Crystal record: MgCd5Y3Ag3 (Imm2)

This crystal was derived from Mg2YAg (F-43m) by replacing 83.3% of the Mg by Cd in an ordered pattern.

Method
Structure relaxed by r2SCAN in a DFT program. Relaxed separately: the hybrid HSE06, PBEsol and the machine-learned potential SevenNet-0.

Computing times, on virtual CPUs of a shared AMD EPYC server
Method | k-points | One run
r2SCAN | 7×7×7 | 2.7 min on 2 CPUs
PBEsol | 7×7×7 | 2.8 min on 1 CPU
HSE06 | 7×7×7 | 1.9 min on 16 CPUs
SevenNet-0 | n/a | under 1 s on 1 CPU
One run is the wall time to compute the 12-atom cell from scratch, at fixed geometry with those k-points, plus any analysis of its bands, orbitals and charges, which differs between methods.

HSE06 tends to make a metal's bands too wide and its moments too large, so a GGA is often nearer to measurement. The density of states is a broadened average over interpolated bands, and can be 20% or more from the value at the Fermi level itself.

Structure
The crystal is orthorhombic (Imm2). Its primitive cell in extended XYZ format, in Å:
12
Lattice="-3.5103 0 -3.5103 0 -7.0146 0 -3.5194 3.5073 7.0296" pbc="T T T"
Cd -0.02 -3.519 0.02
Cd -3.496 -3.519 3.496
Cd -3.513 0.008 0.003
Cd -5.27 1.768 5.27
Cd -5.276 -1.739 1.765
Mg -1.758 -5.295 1.758
Y -6.985 3.476 3.475
Y -3.561 -0.031 3.561
Y -3.513 -3.44 0.003
Ag -1.822 -5.284 -1.689
Ag -5.205 1.731 1.695
Ag -1.758 -1.691 1.758

Properties
Property | r2SCAN | HSE06 | PBEsol | SevenNet-0
Formation energy (eV/atom) | −0.294 | −0.308 | −0.305 | −0.281
Volume per atom (Å³) | 21.65 | 22.00 | 20.92 | 22.40
Bulk modulus (GPa) | 69 | n/a | 74 | n/a
Density of states within 0.4 eV of E_F (states/eV per atom) | 0.41 | 0.36 | 0.43 | n/a
Shear modulus (GPa) | 25 | n/a | 26 | n/a
Debye temperature from elasticity (K) | 217 | n/a | 222 | n/a

It has no band gap in r2SCAN. It has none in HSE06 either.

Stability
At 0 K, PBEsol finds no imaginary vibration at the zone centre, though SevenNet-0 finds a vibration that is very soft or unstable. Its r2SCAN energy of mixing from Mg2YAg and Cd2YAg in the F-43m structure is +6 meV/atom.